Relaxed structures: PdPtNi2Ge2

In PdPtNi2Ge2, one Pd atom in 4 was replaced by Cu or Au. All runs used one cell of 24 atoms, in which the atoms and the lattice relaxed.

PdPtNi2Ge2 (P4mm), relaxed in r2SCAN+SOC:
{"group": "P4mm", "cell": {"a": 3.625, "c": 6.173}, "sites": [["Ge", "1a", 0, 0, 0.2472], ["Ge", "1b", 0.5, 0.5, 0.7549], ["Ni", "2c", 0, 0.5, 0.0005], ["Pd", "1a", 0, 0, 0.6413], ["Pt", "1b", 0.5, 0.5, 0.3571]]}

PdPtNi2Ge2 (P4mm), relaxed in HSE06:
{"group": "P4mm", "cell": {"a": 3.604, "c": 6.194}, "sites": [["Ge", "1a", 0, 0, 0.7566], ["Ge", "1b", 0.5, 0.5, 0.2457], ["Ni", "2c", 0, 0.5, 0.0006], ["Pd", "1b", 0.5, 0.5, 0.6382], ["Pt", "1a", 0, 0, 0.3598]]}

Cu substituting for Pd in PdPtNi2Ge2 (P4mm), 1 in 4, relaxed in r2SCAN:
{"group": "I4mm", "cell": {"a": 7.287, "c": 12.217}, "sites": [["Cu", "2a", 0, 0, 0.1675], ["Ge", "2a", 0, 0, 0.3693], ["Ge", "2a", 0, 0, 0.8766], ["Ge", "4b", 0, 0.5, 0.3768], ["Ge", "8c", 0.2479, 0.2479, 0.6238], ["Ni", "8d", 0, 0.2483, 0.0028], ["Ni", "8d", 0, 0.2493, 0.4986], ["Pd", "2a", 0, 0, 0.6774], ["Pd", "4b", 0, 0.5, 0.1783], ["Pt", "8c", 0.25, 0.25, 0.8237]]}

Cu substituting for Pd in PdPtNi2Ge2 (P4mm), 1 in 4, relaxed in PBEsol:
{"group": "I4mm", "cell": {"a": 7.24, "c": 12.21}, "sites": [["Cu", "2a", 0, 0, 0.1677], ["Ge", "2a", 0, 0, 0.3684], ["Ge", "2a", 0, 0, 0.8765], ["Ge", "4b", 0, 0.5, 0.3764], ["Ge", "8c", 0.2478, 0.2478, 0.6243], ["Ni", "8d", 0, 0.2487, 0.0028], ["Ni", "8d", 0, 0.249, 0.4985], ["Pd", "2a", 0, 0, 0.6776], ["Pd", "4b", 0, 0.5, 0.1783], ["Pt", "8c", 0.2495, 0.2495, 0.8237]]}

Cu substituting for Pd in PdPtNi2Ge2 (P4mm), 1 in 4, relaxed in r2SCAN+SOC:
{"group": "I4mm", "cell": {"a": 7.287, "c": 12.21}, "sites": [["Cu", "2a", 0, 0, 0.1674], ["Ge", "2a", 0, 0, 0.369], ["Ge", "2a", 0, 0, 0.8766], ["Ge", "4b", 0, 0.5, 0.3767], ["Ge", "8c", 0.2479, 0.2479, 0.624], ["Ni", "8d", 0, 0.2484, 0.0027], ["Ni", "8d", 0, 0.2492, 0.4985], ["Pd", "2a", 0, 0, 0.6775], ["Pd", "4b", 0, 0.5, 0.1782], ["Pt", "8c", 0.2499, 0.2499, 0.824]]}

Cu substituting for Pd in PdPtNi2Ge2 (P4mm), 1 in 4, relaxed in HSE06:
{"group": "I4mm", "cell": {"a": 7.239, "c": 12.284}, "sites": [["Cu", "2a", 0, 0, 0.1718], ["Ge", "2a", 0, 0, 0.3724], ["Ge", "2a", 0, 0, 0.8782], ["Ge", "4b", 0, 0.5, 0.3775], ["Ge", "8c", 0.2469, 0.2469, 0.6223], ["Ni", "8d", 0, 0.2488, 0.0024], ["Ni", "8d", 0, 0.2498, 0.4983], ["Pd", "2a", 0, 0, 0.6808], ["Pd", "4b", 0, 0.5, 0.1807], ["Pt", "8c", 0.249, 0.249, 0.3213]]}

Au substituting for Pd in PdPtNi2Ge2 (P4mm), 1 in 4, relaxed in r2SCAN:
{"group": "I4mm", "cell": {"a": 7.328, "c": 12.255}, "sites": [["Au", "2a", 0, 0, 0.175], ["Ge", "2a", 0, 0, 0.378], ["Ge", "2a", 0, 0, 0.8774], ["Ge", "4b", 0, 0.5, 0.3755], ["Ge", "8c", 0.2447, 0.2447, 0.6228], ["Ni", "8d", 0, 0.2505, 0.0015], ["Ni", "8d", 0, 0.251, 0.4981], ["Pd", "2a", 0, 0, 0.6786], ["Pd", "4b", 0, 0.5, 0.1773], ["Pt", "8c", 0.248, 0.248, 0.8232]]}

Au substituting for Pd in PdPtNi2Ge2 (P4mm), 1 in 4, relaxed in PBEsol:
{"group": "I4mm", "cell": {"a": 7.276, "c": 12.255}, "sites": [["Au", "2a", 0, 0, 0.1751], ["Ge", "2a", 0, 0, 0.3773], ["Ge", "2a", 0, 0, 0.8773], ["Ge", "4b", 0, 0.5, 0.375], ["Ge", "8c", 0.2445, 0.2445, 0.6232], ["Ni", "8d", 0, 0.2506, 0.0016], ["Ni", "8d", 0, 0.2509, 0.4981], ["Pd", "2a", 0, 0, 0.6789], ["Pd", "4b", 0, 0.5, 0.1774], ["Pt", "8c", 0.2481, 0.2481, 0.823]]}

Au substituting for Pd in PdPtNi2Ge2 (P4mm), 1 in 4, relaxed in r2SCAN+SOC:
{"group": "I4mm", "cell": {"a": 7.328, "c": 12.246}, "sites": [["Au", "2a", 0, 0, 0.1749], ["Ge", "2a", 0, 0, 0.3778], ["Ge", "2a", 0, 0, 0.8772], ["Ge", "4b", 0, 0.5, 0.3754], ["Ge", "8c", 0.2448, 0.2448, 0.6229], ["Ni", "8d", 0, 0.2503, 0.0014], ["Ni", "8d", 0, 0.251, 0.4982], ["Pd", "2a", 0, 0, 0.6784], ["Pd", "4b", 0, 0.5, 0.1771], ["Pt", "8c", 0.2482, 0.2482, 0.8235]]}

Au substituting for Pd in PdPtNi2Ge2 (P4mm), 1 in 4, relaxed in HSE06:
{"group": "I4mm", "cell": {"a": 7.273, "c": 12.32}, "sites": [["Au", "2a", 0, 0, 0.1775], ["Ge", "2a", 0, 0, 0.3797], ["Ge", "2a", 0, 0, 0.8786], ["Ge", "4b", 0, 0.5, 0.3765], ["Ge", "8c", 0.2444, 0.2444, 0.6214], ["Ni", "8d", 0, 0.2503, 0.0013], ["Ni", "8d", 0, 0.2511, 0.4981], ["Pd", "2a", 0, 0, 0.6816], ["Pd", "4b", 0, 0.5, 0.18], ["Pt", "8c", 0.2489, 0.2489, 0.8209]]}
